Relaxed structures: LiCl

One point defect at a time was put into strained LiCl: Cl vacancy; Li interstitial; Cl interstitial. The perfect cell has 32 atoms. Its lattice was held, and the atoms relaxed.

A neutral Cl vacancy in LiCl (Immm), under +1.6% of biaxial strain in the (110) plane, 32-atom cell, spin-polarized, relaxed in PBEsol (GPAW):
{"group": "Fmmm", "cell": {"a": 10.284, "b": 14.24, "c": 14.543}, "sites": [["Cl", "4b", 0, 0, 0.5], ["Cl", "8c", 0, 0.25, 0.25], ["Cl", "8h", 0, 0.2486, 0], ["Cl", "8i", 0, 0, 0.2494], ["Cl", "32p", 0.2493, 0.1247, 0.1246], ["Li", "8d", 0.25, 0, 0.25], ["Li", "8e", 0.25, 0.25, 0], ["Li", "8f", 0.25, 0.25, 0.25], ["Li", "8g", 0.2489, 0, 0], ["Li", "16m", 0, 0.1237, 0.124], ["Li", "16m", 0, 0.1252, 0.3749]]}

A neutral Li interstitial in LiCl (Immm), under +1.6% of biaxial strain in the (110) plane, 32-atom cell, spin-polarized, relaxed in PBEsol (GPAW):
{"group": "Fmm2", "cell": {"a": 14.24, "b": 14.543, "c": 10.284}, "sites": [["Cl", "8c", 0, 0.1201, 0.8769], ["Cl", "8c", 0, 0.1538, 0.3478], ["Cl", "8d", 0.1229, 0, 0.1304], ["Cl", "8d", 0.1351, 0, 0.6438], ["Cl", "16e", 0.1277, 0.2427, 0.6169], ["Cl", "16e", 0.2493, 0.1264, 0.8787], ["Li", "4a", 0, 0, 0.282], ["Li", "8c", 0, 0.1096, 0.587], ["Li", "8c", 0, 0.1474, 0.1082], ["Li", "8d", 0.1203, 0, 0.8821], ["Li", "8d", 0.1522, 0, 0.4179], ["Li", "16e", 0.1265, 0.2423, 0.8679], ["Li", "16e", 0.2445, 0.1278, 0.1315]]}

A neutral Cl interstitial in LiCl (Immm), under +1.6% of biaxial strain in the (110) plane, 32-atom cell, spin-polarized, relaxed in PBEsol (GPAW):
33
Lattice="0 -5.1418 7.1201 0 5.1418 7.1201 -7.2716 -5.1418 0" pbc="T T T"
Cl -5.454 -5.142 1.78
Li -5.429 -2.799 1.78
Li -1.818 -2.571 1.78
Cl -1.585 -0.094 1.78
Cl -3.669 -2.542 3.535
Li -7.246 -5.185 3.587
Li -3.662 -5.098 3.587
Li -3.507 -0.09 3.72
Cl -0.08 2.367 3.712
Li -5.454 -7.713 5.34
Cl -1.818 -5.142 5.34
Li -5.454 -2.571 5.34
Li -1.818 -2.571 5.302
Cl -1.818 0 5.34
Cl -5.454 -5.142 5.411
Li -1.818 2.571 5.378
Li -3.507 -5.232 6.961
Cl -0.08 -2.774 6.968
Cl -3.556 -2.367 6.968
Li -0.129 0.089 6.961
Cl -3.669 -7.684 7.145
Cl -7.238 -2.6 7.145
Li -7.246 -0.044 7.093
Li -3.662 0.044 7.093
Cl -6.425 -5.851 8.9
Cl -4.481 -4.432 8.9
Li -1.817 -2.57 8.9
Li -5.478 -2.343 8.9
Cl -2.05 0.093 8.9
Cl -7.238 -2.6 10.656
Cl -3.556 -2.367 10.833
Li -0.129 0.089 10.839
Cl -5.454 -5.142 12.389
